Relaxed structures from a DFT study of Ta on Ge's site in GeTe (R3m)

They can include metastable forms and reference structures, such as a clean host or a free molecule. Learned potentials proposed many of the starting structures, and made any amorphous part.

A periodic cell (Ge24TaTe25, charge +3), relaxed in r2SCAN+rVV10:
50
Lattice="0 0 -10.8076 10.4285 6.0209 -3.6025 0 -12.0418 -3.6025" pbc="T T T"
Ge 8.318 -4.853 -14.406
Ge 10.402 -1.171 -14.399
Te 0.047 -9.768 -13.184
Te 8.524 4.916 -13.095
Te 2.097 -6.062 -12.955
Te 6.311 1.231 -12.965
Te 6.281 -6.035 -12.907
Te 4.211 -2.429 -12.946
Te 8.369 -2.419 -12.898
Ge 6.102 -3.565 -10.955
Ge 2.04 -3.662 -10.865
Ge 4.201 0.036 -10.882
Ge 4.133 -7.24 -10.823
Ge 10.409 -3.615 -10.844
Ge 8.286 -0.015 -10.849
Ge 6.209 3.58 -10.834
Ge 10.388 3.609 -10.803
Te 1.998 -1.107 -9.587
Te 4.166 -4.785 -9.358
Te 6.232 -1.18 -9.352
Te 2.088 -8.445 -9.283
Te 0.026 -4.816 -9.315
Te 8.397 -4.832 -9.254
Te 4.193 2.416 -9.328
Te 8.344 2.432 -9.306
Ge 10.396 1.043 -7.35
Ge 6.263 -6.005 -7.254
Ge 8.284 -2.432 -7.258
Ge 8.313 4.797 -7.271
Ge 2.08 -6.018 -7.225
Ge 4.193 -2.448 -7.194
Ge 2.063 1.185 -7.18
Ge 6.231 1.171 -7.224
Te 4.227 -7.196 -5.759
Te 8.37 -0.02 -5.754
Te 0.009 -7.187 -5.738
Te 2.096 -3.59 -5.695
Te 6.273 -3.598 -5.71
Te 0 -0.003 -5.67
Te 4.165 0.005 -5.676
Te 6.26 3.609 -5.711
Ge 4.32 2.493 -3.77
Ge 2.136 -8.429 -3.674
Ge 8.361 2.397 -3.651
Ge 4.131 -4.866 -3.646
Ge 2.07 -1.217 -3.641
Ge 6.257 -1.218 -3.62
Te 0.011 -2.36 -2.055
Te 2.054 1.185 -2.111
Ta 0.036 0.018 -0.475

A periodic cell (Ge24TaTe25, charge +1, atomic moments summing to 1.3 μB), relaxed in r2SCAN+rVV10:
50
Lattice="0 0 -10.8076 10.4285 6.0209 -3.6025 0 -12.0418 -3.6025" pbc="T T T"
Ge 8.318 -4.862 -14.43
Ge 10.396 -1.168 -14.422
Te 0.059 -9.732 -13.117
Te 2.114 -6.043 -12.96
Te 8.436 4.866 -13.028
Te 6.28 -6.028 -12.917
Te 4.212 -2.409 -12.944
Te 8.369 -2.404 -12.924
Te 6.292 1.215 -12.947
Ge 4.147 -7.257 -10.85
Ge 6.132 -3.585 -10.908
Ge 10.424 -3.601 -10.901
Ge 4.18 0.007 -10.879
Ge 8.304 -0.013 -10.864
Ge 2.053 -3.628 -10.844
Ge 6.235 3.594 -10.837
Ge 10.379 3.614 -10.83
Te 2.033 -1.111 -9.517
Te 6.254 -1.175 -9.358
Te 2.108 -8.431 -9.31
Te 0.021 -4.807 -9.327
Te 4.179 -4.794 -9.346
Te 8.454 -4.809 -9.298
Te 4.208 2.426 -9.332
Te 8.353 2.427 -9.314
Ge 10.394 1.081 -7.3
Ge 6.223 1.192 -7.25
Ge 8.324 4.804 -7.253
Ge 6.245 -6.06 -7.234
Ge 2.068 -6.016 -7.234
Ge 4.192 -2.458 -7.219
Ge 8.318 -2.437 -7.24
Ge 2.083 1.198 -7.221
Te 0.027 -7.194 -5.737
Te 4.201 -7.207 -5.743
Te 2.106 -3.596 -5.725
Te 6.28 -3.606 -5.723
Te 0.024 0.012 -5.711
Te 4.188 0.014 -5.708
Te 8.371 -0.01 -5.742
Te 6.267 3.615 -5.719
Ta 10.381 5.991 -3.92
Ge 2.098 -8.429 -3.674
Ge 4.143 -4.851 -3.664
Ge 2.092 -1.218 -3.701
Ge 4.2 2.421 -3.693
Ge 6.255 -1.229 -3.628
Ge 8.307 2.409 -3.633
Te 0.063 -2.318 -2.096
Te 2.011 1.158 -2.136

A periodic cell (Ge24TaTe25, charge -1), relaxed in r2SCAN+rVV10:
50
Lattice="0 0 -10.8076 10.4285 6.0209 -3.6025 0 -12.0418 -3.6025" pbc="T T T"
Te 8.614 -7.066 -16.651
Te 10.347 -3.726 -16.294
Ge 8.285 -4.897 -14.527
Ge 10.367 -1.123 -14.47
Te 10.412 -6.028 -12.875
Te 4.255 -2.336 -12.883
Te 8.35 -2.33 -12.937
Te 6.332 1.286 -12.931
Te 6.304 -6.019 -12.789
Te 2.156 -5.939 -12.838
Ge 10.351 -3.586 -11.059
Ge 4.183 -7.255 -10.971
Ge 2.018 -3.749 -11.003
Ge 6.11 -3.529 -10.967
Ge 8.355 -7.213 -10.884
Ge 3.298 0.214 -10.94
Ge 10.327 3.599 -10.921
Ge 8.333 -0.081 -10.81
Ge 6.208 3.583 -10.81
Te 2.184 -8.373 -9.315
Te 0.065 -4.784 -9.33
Te 4.284 -4.736 -9.298
Te 6.367 -1.186 -9.238
Te 4.268 2.463 -9.204
Te 8.367 2.452 -9.187
Te 8.711 -4.79 -9.126
Te 1.945 -1.214 -9.09
Ge 8.188 -2.401 -7.401
Ge 6.23 1.226 -7.371
Ge 2.109 -6.071 -7.266
Ge 6.253 -6.052 -7.296
Ge 4.211 -2.499 -7.262
Ge 2.012 1.162 -7.212
Te 2.062 -10.848 -6.19
Te 0.103 -7.189 -5.678
Te 4.277 -7.199 -5.725
Te 2.157 -3.643 -5.731
Te 6.314 -3.572 -5.727
Te 4.265 0.059 -5.713
Te 8.467 0.058 -5.696
Te 6.347 3.664 -5.696
Ge 4.344 2.507 -3.892
Ta 0.533 -11.732 -3.785
Ge 0 -4.991 -3.759
Ge 2.069 -1.289 -3.849
Ge 1.834 -9.296 -3.741
Ge 6.226 -1.159 -3.663
Ge 8.318 2.417 -3.696
Ge 4.093 -4.787 -3.606
Te 0.207 -2.099 -1.919

A periodic cell (Ge24TaTe25, charge -1, atomic moments summing to 1.3 μB), relaxed in r2SCAN+rVV10:
50
Lattice="0 0 -10.8076 10.4285 6.0209 -3.6025 0 -12.0418 -3.6025" pbc="T T T"
Te 10.366 -3.705 -16.349
Ge 1.941 -9.293 -14.506
Ge 8.281 -4.891 -14.525
Ge 10.375 -1.129 -14.459
Te 8.619 4.977 -13.091
Te 8.347 -2.35 -12.959
Te 4.263 -2.336 -12.875
Te 6.322 1.282 -12.94
Te 2.151 -5.956 -12.848
Te 6.293 -6.001 -12.832
Ge 2.029 -3.734 -10.956
Ge 10.303 -3.563 -11.042
Ge 4.147 -7.229 -10.922
Ge 8.366 -7.206 -10.881
Ge 6.164 -3.508 -10.905
Ge 3.349 0.304 -10.906
Ge 10.331 3.596 -10.922
Ge 8.352 -0.07 -10.779
Ge 6.228 3.596 -10.796
Te 2.159 -8.368 -9.309
Te 0.053 -4.792 -9.323
Te 4.265 -4.732 -9.298
Te 10.413 6.013 -9.295
Te 8.642 -4.809 -9.179
Te 6.348 -1.181 -9.244
Te 8.376 2.432 -9.23
Te 4.302 2.48 -9.155
Te 1.973 -1.212 -9.147
Ge 8.209 -2.399 -7.351
Ge 2.101 -6.083 -7.288
Ge 6.245 -6.05 -7.283
Ge 4.21 -2.493 -7.256
Ge 1.986 1.147 -7.258
Ge 6.244 1.181 -7.316
Te 2.027 -10.87 -6.215
Te 2.138 -3.635 -5.755
Te 0.107 -7.182 -5.67
Te 4.269 -7.207 -5.733
Te 6.301 -3.58 -5.72
Te 4.259 0.033 -5.708
Te 8.463 0.041 -5.693
Te 6.338 3.66 -5.699
Ta 0.513 -11.744 -3.884
Ge 4.346 2.507 -3.867
Ge 2.066 -1.337 -3.836
Ge 0.043 -4.95 -3.699
Ge 6.209 -1.16 -3.687
Ge 8.315 2.411 -3.681
Ge 4.114 -4.773 -3.575
Te 0.154 -2.15 -1.977

A periodic cell (Ge24TaTe25, charge -3), relaxed in r2SCAN+rVV10:
50
Lattice="0 0 -10.8076 10.4285 6.0209 -3.6025 0 -12.0418 -3.6025" pbc="T T T"
Ge 8.436 -4.826 -14.458
Te 4.154 -9.621 -12.862
Te 6.18 -6.073 -12.884
Te 1.98 -6.046 -12.868
Te 8.322 -2.418 -12.914
Te 6.217 1.245 -12.892
Te 10.384 1.157 -12.908
Te 4.102 -2.418 -12.825
Te 8.39 4.779 -12.782
Te 0.045 -9.825 -12.651
Ge 0.017 -7.146 -10.957
Ge 4.173 -7.149 -10.956
Ge 2.081 -3.595 -10.869
Ge 6.109 -3.526 -10.922
Ge 4.225 0.011 -10.906
Ge 8.304 -0.016 -10.937
Ge 6.217 3.544 -10.833
Te 8.52 -4.965 -9.869
Te 1.849 -1.103 -9.464
Te 2.122 -8.419 -9.387
Te 6.205 -8.377 -9.251
Te 4.126 -4.741 -9.298
Te 6.186 -1.195 -9.334
Te 10.394 -1.197 -9.309
Te 8.245 2.274 -9.296
Ge 8.518 4.709 -7.648
Ge 0.123 -9.509 -7.485
Ta 9.864 -5.698 -7.48
Ge 4.361 -9.505 -7.446
Ge 7.1 -5.772 -7.386
Ge 8.658 -3.352 -7.421
Ge 0.174 -2.356 -7.413
Ge 2.227 1.192 -7.312
Ge 2.026 -6.036 -7.202
Ge 4.226 -2.461 -7.163
Ge 6.26 1.303 -7.24
Ge 10.276 1.18 -7.103
Te 2.087 -3.597 -5.706
Te 0.076 -0.06 -5.715
Te 4.087 -7.222 -5.588
Te 8.293 0.079 -5.587
Te 10.313 3.827 -5.595
Te 1.723 -10.879 -5.547
Te 4.152 -0.021 -5.536
Te 6.162 -3.626 -5.447
Ge 2.22 -8.34 -3.827
Ge 4.265 -4.804 -3.765
Ge 8.361 2.38 -3.779
Ge 2.083 -1.134 -3.652
Ge 6.185 -1.304 -3.643

A periodic cell (Ge24TaTe25, charge -2, atomic moments summing to 0.6 μB), relaxed in r2SCAN+rVV10:
50
Lattice="0 0 -10.8076 10.4285 6.0209 -3.6025 0 -12.0418 -3.6025" pbc="T T T"
Ge 8.448 -4.832 -14.488
Te 4.143 -9.616 -12.874
Te 6.19 -6.06 -12.892
Te 1.989 -6.031 -12.879
Te 4.113 -2.404 -12.853
Te 8.333 -2.413 -12.93
Te 6.213 1.234 -12.926
Te 10.396 1.166 -12.925
Te 8.408 4.788 -12.794
Te 0.086 -9.789 -12.679
Ge 0.019 -7.161 -10.948
Ge 4.179 -7.16 -10.939
Ge 2.064 -3.605 -10.856
Ge 6.104 -3.524 -10.924
Ge 4.19 -0.002 -10.887
Ge 8.283 -0.048 -10.903
Ge 6.204 3.566 -10.812
Te 8.49 -4.953 -9.847
Te 1.84 -1.087 -9.486
Te 2.115 -8.412 -9.371
Te 6.218 -8.361 -9.276
Te 4.134 -4.736 -9.303
Te 6.18 -1.184 -9.341
Te 10.378 -1.199 -9.3
Te 8.258 2.3 -9.33
Ge 8.503 4.716 -7.612
Ge 0.098 -9.528 -7.488
Ta 9.896 -5.694 -7.481
Ge 8.649 -3.349 -7.402
Ge 0.166 -2.374 -7.388
Ge 7.03 -5.745 -7.309
Ge 2.207 1.195 -7.272
Ge 6.29 1.308 -7.251
Ge 2.027 -6.054 -7.18
Ge 4.213 -2.495 -7.151
Ge 10.301 1.137 -7.127
Te 2.083 -3.6 -5.701
Te 0.069 -0.049 -5.719
Te 1.738 -10.842 -5.559
Te 4.093 -7.223 -5.606
Te 4.183 0.004 -5.561
Te 8.305 0.059 -5.611
Te 10.32 3.809 -5.61
Te 6.167 -3.632 -5.477
Ge 4.359 2.518 -3.869
Ge 2.222 -8.322 -3.815
Ge 4.266 -4.843 -3.774
Ge 8.361 2.301 -3.772
Ge 6.199 -1.262 -3.612
Ge 2.081 -1.122 -3.61

A periodic cell (Ge24TaTe25, atomic moments summing to 1.8 μB), relaxed in r2SCAN+rVV10:
50
Lattice="0 0 -10.8076 10.4285 6.0209 -3.6025 0 -12.0418 -3.6025" pbc="T T T"
Ge 8.314 -4.859 -14.445
Ge 10.393 -1.166 -14.442
Te 0.039 -9.69 -13.074
Te 2.112 -6.033 -12.963
Te 6.283 1.204 -12.956
Te 8.426 4.862 -13.017
Te 6.258 -6.027 -12.938
Te 4.202 -2.41 -12.942
Te 8.359 -2.414 -12.942
Ge 10.417 -3.601 -10.903
Ge 4.183 -0.023 -10.862
Ge 8.325 -0.002 -10.868
Ge 4.149 -7.267 -10.85
Ge 2.098 -3.613 -10.831
Ge 6.205 -3.602 -10.844
Ge 6.234 3.595 -10.842
Ge 10.38 3.608 -10.845
Te 2.059 -1.148 -9.473
Te 6.265 -1.18 -9.358
Te 2.095 -8.434 -9.32
Te 8.465 -4.871 -9.328
Te 0.019 -4.808 -9.344
Te 4.191 -4.804 -9.329
Te 4.2 2.422 -9.336
Te 8.341 2.41 -9.334
Ge 6.216 1.199 -7.251
Ge 8.322 4.802 -7.309
Ge 6.251 -6.06 -7.232
Ge 2.062 -6.022 -7.235
Ge 4.193 -2.465 -7.242
Ge 8.351 -2.408 -7.227
Ge 2.083 1.199 -7.24
Ge 10.415 1.153 -7.239
Te 0.017 -7.201 -5.733
Te 4.188 -7.211 -5.75
Te 2.093 -3.6 -5.742
Te 6.275 -3.607 -5.739
Te 0.013 0.005 -5.732
Te 4.179 0.004 -5.72
Te 8.366 0.004 -5.73
Te 6.26 3.61 -5.729
Ta 10.416 6.011 -3.829
Ge 2.075 -8.416 -3.662
Ge 4.16 -4.837 -3.667
Ge 2.093 -1.222 -3.703
Ge 4.194 2.415 -3.691
Ge 6.25 -1.231 -3.632
Ge 8.311 2.416 -3.631
Te 0.018 -2.276 -2.126
Te 1.987 1.143 -2.134

A periodic cell (Ge24TaTe25, charge +2, atomic moments summing to 0.7 μB), relaxed in r2SCAN+rVV10:
50
Lattice="0 0 -10.8076 10.4285 6.0209 -3.6025 0 -12.0418 -3.6025" pbc="T T T"
Ge 8.319 -4.856 -14.419
Ge 10.394 -1.178 -14.408
Te 0.058 -9.747 -13.159
Te 8.485 4.896 -13.066
Te 2.103 -6.051 -12.955
Te 6.303 1.225 -12.958
Te 6.282 -6.032 -12.914
Te 4.21 -2.414 -12.94
Te 8.364 -2.412 -12.906
Ge 2.046 -3.651 -10.855
Ge 6.111 -3.571 -10.935
Ge 10.419 -3.618 -10.864
Ge 4.193 0.02 -10.89
Ge 8.299 -0.012 -10.852
Ge 4.133 -7.256 -10.835
Ge 6.235 3.595 -10.84
Ge 10.385 3.61 -10.817
Te 2.018 -1.108 -9.561
Te 4.17 -4.794 -9.352
Te 6.242 -1.179 -9.353
Te 2.094 -8.444 -9.295
Te 0.02 -4.814 -9.325
Te 8.425 -4.828 -9.261
Te 4.207 2.424 -9.343
Te 8.35 2.43 -9.312
Ge 6.252 -6.032 -7.255
Ge 10.398 1.056 -7.328
Ge 8.33 4.806 -7.26
Ge 2.073 -6.018 -7.232
Ge 4.183 -2.454 -7.204
Ge 8.298 -2.432 -7.247
Ge 2.072 1.191 -7.206
Ge 6.218 1.18 -7.234
Te 4.217 -7.2 -5.754
Te 0.018 -7.193 -5.731
Te 2.097 -3.597 -5.705
Te 6.272 -3.603 -5.719
Te 0.01 0.003 -5.689
Te 4.17 0.009 -5.69
Te 8.367 -0.015 -5.747
Te 6.255 3.608 -5.707
Ge 2.117 -8.424 -3.684
Ge 2.076 -1.21 -3.665
Ge 8.334 2.404 -3.652
Ge 4.282 2.468 -3.74
Ge 4.143 -4.856 -3.65
Ge 6.257 -1.223 -3.628
Te 0.035 -2.334 -2.064
Te 2.033 1.171 -2.109
Ta 0.001 -0.001 -0.392

A periodic cell (Ge24TaTe25, charge +1, atomic moments summing to 1.2 μB), relaxed in r2SCAN+rVV10:
50
Lattice="0 0 -10.8076 10.4285 6.0209 -3.6025 0 -12.0418 -3.6025" pbc="T T T"
Ge 8.183 -4.707 -14.577
Ge 10.427 -1.31 -14.631
Te 0.053 -9.528 -13.066
Te 2.157 -6.009 -12.994
Te 6.33 -6.009 -13.022
Te 4.234 -2.407 -12.957
Te 8.399 -2.42 -13.043
Te 6.287 1.193 -12.981
Te 8.294 4.772 -13.019
Ge 6.444 3.705 -11.057
Ge 4.215 0.023 -10.96
Ge 4.189 -7.233 -10.9
Ge 2.06 -3.644 -10.946
Ge 6.323 -3.647 -10.866
Ge 8.357 0.01 -10.872
Te 2.212 -1.238 -9.459
Te 2.117 -8.415 -9.432
Te 0.054 -4.757 -9.36
Te 4.216 -4.827 -9.407
Te 6.318 -1.172 -9.396
Te 8.4 2.443 -9.417
Te 8.377 -4.827 -9.34
Te 4.093 2.344 -9.295
Te 10.385 5.978 -9.016
Ta 0.086 0.041 -8.152
Ge 0.027 -2.615 -7.364
Ge 4.072 -2.369 -7.441
Ge -0.001 -9.647 -7.261
Ge 2.087 -6.034 -7.284
Ge 6.208 -6.021 -7.342
Ge 8.326 -2.448 -7.338
Ge 6.276 1.203 -7.298
Ge 2.326 1.326 -7.345
Ge 8.301 4.781 -7.262
Te 0.052 -7.202 -5.754
Te 4.19 -7.218 -5.778
Te 2.119 -3.584 -5.842
Te 6.36 -3.627 -5.753
Te 4.212 -0.002 -5.827
Te 8.368 0.025 -5.801
Te 6.262 3.599 -5.691
Ge 2.143 -8.435 -3.756
Ge 0.012 -4.763 -3.655
Ge 4.202 -4.84 -3.667
Ge 2.088 -1.222 -3.669
Ge 6.265 -1.225 -3.679
Ge 8.333 2.341 -3.738
Ge 4.136 2.37 -3.672
Te 0.02 -2.392 -2.133
Te 2.088 1.19 -2.12

A periodic cell (Ge24TaTe25, charge -1), relaxed in r2SCAN+rVV10:
50
Lattice="0 0 -10.8076 10.4285 6.0209 -3.6025 0 -12.0418 -3.6025" pbc="T T T"
Ge 10.412 -1.152 -14.561
Ge 8.359 -4.883 -14.509
Te 4.185 -9.581 -12.953
Te 2.021 -6.012 -12.95
Te 6.236 -6.026 -12.967
Te 8.345 -2.403 -13
Te 6.231 1.242 -13.006
Te 10.405 1.183 -12.977
Te 0.183 -9.726 -12.859
Te 4.123 -2.383 -12.928
Te 8.508 4.833 -12.872
Ge 6.063 -3.508 -10.951
Ge 4.133 -7.182 -10.948
Ge 2.047 -3.601 -10.905
Ge 8.259 -0.075 -10.938
Ge 4.116 -0.002 -10.922
Ge 6.204 3.567 -10.888
Te 8.479 -4.954 -9.864
Te 1.876 -1.03 -9.608
Te 2.111 -8.409 -9.4
Te 6.16 -1.163 -9.388
Te 8.309 2.325 -9.43
Te 6.21 -8.37 -9.34
Te 4.134 -4.714 -9.347
Te 10.37 -1.204 -9.322
Ge 0.054 -9.581 -7.572
Ta 9.964 -5.671 -7.519
Ge 8.299 4.619 -7.484
Ge 4.246 -9.556 -7.391
Ge 8.635 -3.327 -7.449
Ge 7.026 -5.736 -7.33
Ge 0.001 -2.504 -7.28
Ge 2.112 1.111 -7.308
Ge 2.01 -6.081 -7.208
Ge 4.183 -2.507 -7.203
Ge 10.33 1.066 -7.246
Ge 6.188 1.229 -7.207
Te 0.049 -0.03 -5.773
Te 1.81 -10.801 -5.678
Te 4.115 -7.191 -5.693
Te 2.082 -3.615 -5.692
Te 8.318 0.046 -5.664
Te 6.174 -3.613 -5.559
Te 4.193 0.023 -5.628
Te 10.315 3.821 -5.617
Ge 2.25 -8.299 -3.852
Ge 4.233 -4.83 -3.81
Ge 8.326 2.235 -3.825
Ge 6.195 -1.244 -3.693
Ge 1.977 -1.196 -3.605

A periodic cell (Ge24TaTe25, charge -1), relaxed in r2SCAN+rVV10:
50
Lattice="0 0 -10.8076 10.4285 6.0209 -3.6025 0 -12.0418 -3.6025" pbc="T T T"
Te 10.317 -3.92 -16.745
Ge 8.375 -4.79 -14.446
Ge 10.401 -1.141 -14.4
Te 2.075 -6.085 -12.956
Te 4.205 -2.422 -12.961
Te 6.235 -6.056 -12.871
Te 8.365 -2.34 -12.885
Te 6.197 1.184 -12.818
Te 8.342 4.8 -12.424
Ge 4.254 0.07 -11.04
Ge 4.229 -7.237 -10.922
Ge 6.094 -3.568 -10.933
Ge 8.242 0.003 -10.894
Ge 2.081 -3.675 -10.781
Ge 6.156 3.542 -10.776
Te 8.568 -4.768 -9.476
Te 1.777 -1.176 -9.544
Te 2.148 -8.46 -9.351
Te 6.208 -1.205 -9.35
Te 0.023 -4.809 -9.29
Te 4.188 -4.785 -9.328
Te 4.14 2.376 -9.256
Te 8.315 2.383 -9.268
Ge 0.122 -9.576 -7.459
Ge 7.104 -6.159 -7.397
Ge 8.352 4.808 -7.36
Ge 2.049 -6.053 -7.253
Ge 10.402 1.021 -7.335
Ge 2.076 1.178 -7.347
Ge 6.29 1.238 -7.317
Ge 4.23 -2.489 -7.201
Ge 0.047 -2.42 -7.232
Ge 8.307 -2.404 -7.179
Te 0.018 -7.212 -5.756
Te 2.171 -3.652 -5.682
Te 6.295 -3.622 -5.695
Te 0.058 0.017 -5.701
Te 4.193 0.043 -5.747
Te 8.394 -0.022 -5.732
Te 6.299 3.621 -5.715
Te 4.138 -7.291 -5.614
Ge 2.209 -1.149 -3.857
Ta 9.898 5.701 -3.927
Ge 2.208 -8.41 -3.84
Ge 8.654 3.192 -3.801
Ge 4.136 -4.928 -3.688
Ge 6.223 -1.237 -3.647
Ge 4.119 2.361 -3.563
Te 0.166 -2.258 -2.271
Te 1.958 1.113 -2.09

A periodic cell (Ge24TaTe25, charge -3), relaxed in r2SCAN+rVV10:
50
Lattice="0 0 -10.8076 10.4285 6.0209 -3.6025 0 -12.0418 -3.6025" pbc="T T T"
Te 10.243 -3.921 -16.742
Ge 4.228 -5.001 -14.462
Ge 8.383 -4.784 -14.507
Ge 10.37 -1.194 -14.502
Te 2.054 -6.161 -12.967
Te 4.234 -2.431 -13
Te 8.335 -2.407 -12.96
Te 6.215 -6.075 -12.885
Te 6.136 1.176 -12.85
Te 10.413 1.151 -12.946
Te 8.244 4.745 -12.57
Ge 4.16 0.04 -11.079
Ge 4.157 -7.287 -10.905
Ge 6.143 -3.611 -10.882
Ge 8.224 0.118 -10.863
Ge 2.11 -3.745 -10.762
Ge 6.112 3.515 -10.771
Te 1.732 -1.23 -9.544
Te 2.064 -8.471 -9.405
Te 8.48 -4.369 -9.366
Te 6.13 -1.179 -9.362
Te 4.253 -4.861 -9.276
Te 4.085 2.347 -9.286
Te 8.286 2.378 -9.287
Te 10.403 5.989 -9.312
Ge 0.055 -9.532 -7.429
Ge 6.992 -6.119 -7.437
Ge 2.074 -6.057 -7.291
Ge 4.169 -2.483 -7.297
Ge 0.066 -2.413 -7.309
Ge 1.961 1.117 -7.341
Ge 10.386 1.085 -7.285
Ge 6.208 1.204 -7.306
Ge 8.255 -2.34 -7.16
Ge 8.541 4.919 -6.315
Te 0.019 -7.176 -5.796
Te 2.099 -3.638 -5.755
Te 4.141 -0.013 -5.798
Te 6.215 -3.616 -5.739
Te 8.355 0.077 -5.679
Te 4.096 -7.332 -5.644
Te 6.022 3.466 -5.519
Ta 9.798 5.646 -4.071
Ge 2.126 -8.478 -3.875
Ge 2.216 -1.225 -3.827
Ge 8.637 3.076 -3.84
Ge 6.229 -1.215 -3.692
Ge 4.165 2.392 -3.709
Te 0.47 -2.528 -2.165
Te 1.668 0.952 -1.979

A periodic cell (Ge24TaTe25, charge -3), relaxed in r2SCAN+rVV10:
50
Lattice="0 0 -10.8076 10.4285 6.0209 -3.6025 0 -12.0418 -3.6025" pbc="T T T"
Ge 8.829 -5.142 -14.897
Ge 10.348 -1.142 -14.287
Te 0.037 -9.22 -13.056
Te 2.181 -6.021 -12.952
Te 8.252 4.737 -12.959
Te 4.266 -2.428 -12.85
Te 6.33 1.207 -12.848
Te 6.276 -6.081 -12.678
Te 8.438 -2.399 -12.73
Ge 10.411 4.152 -11.291
Ge 4.262 -7.244 -11.056
Ge 2.029 -3.693 -11.083
Ge 4.241 -0.077 -11.119
Ge 8.302 -0.114 -11.023
Ge 10.424 -3.547 -10.917
Ge 6.265 -3.761 -10.768
Ge 6.147 3.523 -10.719
Ta 0.198 0.085 -9.846
Te 2.486 -1.42 -9.452
Te 6.328 -1.161 -9.35
Te 0.096 -4.727 -9.251
Te 4.208 -4.835 -9.201
Te 4.154 2.371 -9.226
Te 2.09 -8.423 -9.084
Te 8.332 -4.828 -9.113
Te 8.325 2.419 -9.074
Te 10.338 5.941 -8.943
Ge 1.48 0.82 -7.739
Ge 8.268 -2.461 -7.475
Ge 6.311 1.245 -7.452
Ge 2.092 -6.209 -7.359
Ge 6.149 -5.937 -7.409
Ge 8.315 4.778 -7.42
Ge 10.327 1.246 -7.16
Ge 4.208 -2.549 -7.085
Te 0.055 -7.173 -5.642
Te 4.227 -7.206 -5.641
Te 6.406 -3.614 -5.646
Te 8.366 0.006 -5.597
Te 6.172 3.536 -5.55
Te 2.16 -3.577 -5.53
Te 4.203 -0.041 -5.484
Ge 2.079 -8.374 -3.914
Ge 4.233 2.415 -3.907
Ge 4.069 -4.835 -3.824
Ge 6.122 -1.143 -3.76
Ge 8.39 2.232 -3.807
Ge 2.158 -1.282 -3.713
Te 0.011 -2.45 -1.913
Te 1.772 1 -1.557

A periodic cell (Ge24TaTe25, charge +3), relaxed in r2SCAN+rVV10:
50
Lattice="0 0 -10.8076 10.4285 6.0209 -3.6025 0 -12.0418 -3.6025" pbc="T T T"
Ge 8.156 -4.693 -14.552
Te 8.388 -2.418 -13.051
Te 0.043 -9.557 -13.038
Te 2.15 -6.008 -12.995
Te 6.332 -6.01 -13.041
Te 6.29 1.187 -12.982
Te 8.331 4.795 -13.048
Te 4.221 -2.413 -12.949
Ge 6.469 3.72 -11.079
Ge 0 -7.351 -11.002
Ge 2.02 -3.637 -10.951
Ge 4.235 0.016 -10.951
Ge 4.18 -7.232 -10.887
Ge 8.351 0.011 -10.867
Ge 6.321 -3.644 -10.85
Ge 10.419 -3.591 -10.83
Te 2.127 -8.407 -9.414
Te 0.04 -4.752 -9.361
Te 4.207 -4.818 -9.411
Te 2.184 -1.231 -9.436
Te 6.316 -1.178 -9.393
Te 8.402 2.446 -9.436
Te 8.381 -4.82 -9.34
Te 4.123 2.364 -9.339
Ta 0.05 0.015 -8.163
Ge 6.165 -5.977 -7.356
Ge 4.068 -2.369 -7.406
Ge 2.398 1.369 -7.368
Ge 2.086 -6.055 -7.266
Ge 0.027 -2.651 -7.342
Ge 8.307 -2.48 -7.346
Ge 6.272 1.186 -7.283
Ge 8.331 4.794 -7.246
Te 4.188 -7.213 -5.777
Te 2.114 -3.592 -5.847
Te 6.348 -3.635 -5.762
Te 4.223 -0.002 -5.813
Te 8.376 0.011 -5.804
Te 6.296 3.619 -5.777
Te 0.037 -7.201 -5.741
Te 0.024 -0.001 -5.534
Ge 8.348 2.282 -3.751
Ge 2.147 -8.409 -3.745
Ge 4.197 -4.844 -3.664
Ge 6.241 -1.213 -3.664
Ge 0.017 -4.768 -3.644
Ge 2.112 -1.247 -3.624
Ge 4.094 2.346 -3.645
Te 0.027 -2.396 -2.132
Te 2.076 1.185 -2.129

A periodic cell (Ge24TaTe25, charge -1), relaxed in r2SCAN+rVV10:
50
Lattice="0 0 -10.8076 10.4285 6.0209 -3.6025 0 -12.0418 -3.6025" pbc="T T T"
Ge 8.225 -4.731 -14.626
Te 0.06 -9.553 -13.045
Te 2.161 -6.01 -13
Te 6.327 -6.021 -12.997
Te 8.419 -2.411 -13.043
Te 6.272 1.202 -12.973
Te 8.272 4.759 -12.994
Te 4.256 -2.403 -12.94
Ge 0.009 -7.316 -11.033
Ge 4.182 0.052 -10.967
Ge 6.383 3.668 -11.005
Ge 4.217 -7.241 -10.95
Ge 6.324 -3.655 -10.901
Ge 10.424 -3.665 -10.905
Ge 2.094 -3.623 -10.947
Ge 8.362 0.008 -10.884
Te 2.11 -8.416 -9.436
Te 4.223 -4.829 -9.413
Te 2.2 -1.216 -9.438
Te 6.317 -1.166 -9.399
Te 8.389 2.448 -9.388
Te 8.37 -4.836 -9.347
Te 0.073 -4.737 -9.349
Te 4.08 2.339 -9.25
Te 10.374 5.972 -8.925
Ta 0.081 0.034 -8.077
Ge 0.029 -2.575 -7.42
Ge 4.104 -2.378 -7.432
Ge 6.235 -6.066 -7.34
Ge 2.079 -6.018 -7.291
Ge 8.356 -2.424 -7.34
Ge 6.282 1.226 -7.348
Ge 2.247 1.282 -7.317
Ge 8.294 4.778 -7.307
Te 4.19 -7.236 -5.768
Te 2.138 -3.568 -5.835
Te 4.207 -0.013 -5.83
Te 8.371 0.034 -5.808
Te 0.061 -7.178 -5.734
Te 6.384 -3.618 -5.74
Te 6.25 3.593 -5.644
Ge 2.15 -8.475 -3.766
Ge 0.009 -4.761 -3.689
Ge 4.199 -4.828 -3.682
Ge 2.051 -1.203 -3.707
Ge 6.269 -1.238 -3.691
Ge 4.163 2.387 -3.715
Ge 8.309 2.383 -3.739
Te 0.005 -2.396 -2.145
Te 2.093 1.193 -2.114
